Crystal record: K2In3Ga3 (R3m)

The starting structure is that of KIn3 (Fm-3m), with half of the In replaced by Ga in one ordered arrangement.

Structure relaxed by PBEsol in a DFT program. Relaxed separately: the machine-learned potential PET-MAD-S 1.6.

Computing times, on virtual CPUs of a shared Intel Xeon (Granite Rapids) server
Method | k-points | One run
PBEsol | 9×9×9 | 2.7 min on 2 CPUs
r2SCAN | 9×9×9 | 3.5 min on 1 CPU
PET-MAD-S 1.6 | n/a | under 1 s on 1 CPU
One run is the wall time to compute the 8-atom cell from scratch, at fixed geometry with those k-points, plus any analysis of its bands, orbitals and charges, which differs between methods.

A machine-learned potential finds that this structure, once disturbed, distorts and gains at least 123 meV per atom. The density of states is a broadened average over interpolated bands, and can be 20% or more from the value at the Fermi level itself. The orbitals' densities at the program's own Fermi level add up to more than the PBEsol density of states. Two such values in three are over 10% too low, and some by half.

Trigonal, R3m (No. 160, hexagonal axes), with a = 5.272 Å, c = 24.734 Å
K 3a (0, 0, 0.0031), 3a (0, 0, 0.4956)
Ga 3a (0, 0, 0.3686), 3a (0, 0, 0.7488), 3a (0, 0, 0.2539)
In 3a (0, 0, 0.1305), 3a (0, 0, 0.6270), 3a (0, 0, 0.8724)

Property | Method and value
Formation energy (eV/atom) | PBEsol gives 0.088, PET-MAD-S 1.6 gives 0.069
Volume per atom (Å³) | PBEsol gives 24.81, PET-MAD-S 1.6 gives 27.52
Density of states at E_F (states/eV per atom) | PBEsol gives 0.27

It has no band gap in PBEsol, and the states at the Fermi level are mainly In p and Ga p.

At 0 K, PET-MAD-S 1.6 finds a vibration that is very soft or unstable. In PBEsol it is unstable against its elements.